Relaxed structures: CuAlSe2

Biaxial strain was applied to CuAlSe2 in the (100) plane. Positive strain is tensile. The atoms and the rest of the lattice relaxed, so that the only stress is the imposed one.

CuAlSe2 (I-42d), -2% biaxial strain in the (100) plane, relaxed in r2SCAN:
{"group": "I2_12_12_1", "cell": {"a": 5.483, "b": 5.728, "c": 10.825}, "sites": [["Al", "4c", 0, 0.25, 0.1259], ["Cu", "4c", 0, 0.25, 0.6241], ["Se", "4a", 0.2493, 0.5, 0.25], ["Se", "4b", 0.25, 0.0039, 0]]}

CuAlSe2 (I-42d), -2% biaxial strain in the (100) plane, relaxed in PBEsol:
{"group": "I2_12_12_1", "cell": {"a": 5.444, "b": 5.692, "c": 10.809}, "sites": [["Al", "4c", 0, 0.25, 0.1257], ["Cu", "4c", 0, 0.25, 0.6244], ["Se", "4a", 0.2457, 0.5, 0.75], ["Se", "4b", 0.25, 0.0013, 0.5]]}

CuAlSe2 (I-42d), -1% biaxial strain in the (100) plane, relaxed in r2SCAN:
{"group": "I2_12_12_1", "cell": {"a": 5.539, "b": 5.662, "c": 10.936}, "sites": [["Al", "4c", 0, 0.25, 0.1254], ["Cu", "4c", 0, 0.25, 0.6246], ["Se", "4a", 0.2484, 0.5, 0.25], ["Se", "4b", 0.25, 0.0032, 0]]}

CuAlSe2 (I-42d), -1% biaxial strain in the (100) plane, relaxed in PBEsol:
{"group": "I2_12_12_1", "cell": {"a": 5.5, "b": 5.624, "c": 10.919}, "sites": [["Al", "4c", 0, 0.25, 0.1253], ["Cu", "4c", 0, 0.25, 0.6247], ["Se", "4a", 0.2465, 0.5, 0.75], ["Se", "4b", 0.25, 0.002, 0.5]]}

CuAlSe2 (I-42d), +1% biaxial strain in the (100) plane, relaxed in r2SCAN:
{"group": "I2_12_12_1", "cell": {"a": 5.528, "b": 5.651, "c": 11.157}, "sites": [["Al", "4c", 0, 0.25, 0.1254], ["Cu", "4c", 0, 0.25, 0.6246], ["Se", "4a", 0.2481, 0, 0.25], ["Se", "4b", 0.25, 0.4966, 0]]}

CuAlSe2 (I-42d), +1% biaxial strain in the (100) plane, relaxed in PBEsol:
{"group": "I2_12_12_1", "cell": {"a": 5.486, "b": 5.611, "c": 11.14}, "sites": [["Al", "4c", 0, 0.25, 0.1253], ["Cu", "4c", 0, 0.25, 0.6247], ["Se", "4a", 0.2466, 0, 0.75], ["Se", "4b", 0.25, 0.498, 0.5]]}

CuAlSe2 (I-42d), +2% biaxial strain in the (100) plane, relaxed in r2SCAN:
{"group": "I2_12_12_1", "cell": {"a": 5.461, "b": 5.707, "c": 11.267}, "sites": [["Al", "4c", 0, 0.25, 0.1257], ["Cu", "4c", 0, 0.25, 0.6243], ["Se", "4a", 0.2486, 0, 0.25], ["Se", "4b", 0.25, 0.4958, 0]]}

CuAlSe2 (I-42d), +2% biaxial strain in the (100) plane, relaxed in PBEsol:
{"group": "I2_12_12_1", "cell": {"a": 5.417, "b": 5.666, "c": 11.25}, "sites": [["Al", "4c", 0, 0.25, 0.1256], ["Cu", "4c", 0, 0.25, 0.6246], ["Se", "4a", 0.246, 0, 0.75], ["Se", "4b", 0.25, 0.4986, 0.5]]}

CuAlSe2 (I-42d), +2% biaxial strain in the (100) plane, other dimensions held, relaxed in r2SCAN:
{"group": "I2_12_12_1", "cell": {"a": 5.595, "b": 5.707, "c": 11.267}, "sites": [["Al", "4c", 0, 0.25, 0.1253], ["Cu", "4c", 0, 0.25, 0.6247], ["Se", "4a", 0.2467, 0, 0.25], ["Se", "4b", 0.25, 0.4953, 0]]}

CuAlSe2 (I-42d), +2% biaxial strain in the (100) plane, other dimensions held, relaxed in PBEsol:
{"group": "I2_12_12_1", "cell": {"a": 5.555, "b": 5.666, "c": 11.25}, "sites": [["Al", "4c", 0, 0.25, 0.1253], ["Cu", "4c", 0, 0.25, 0.6248], ["Se", "4a", 0.2476, 0, 0.75], ["Se", "4b", 0.25, 0.4988, 0.5]]}
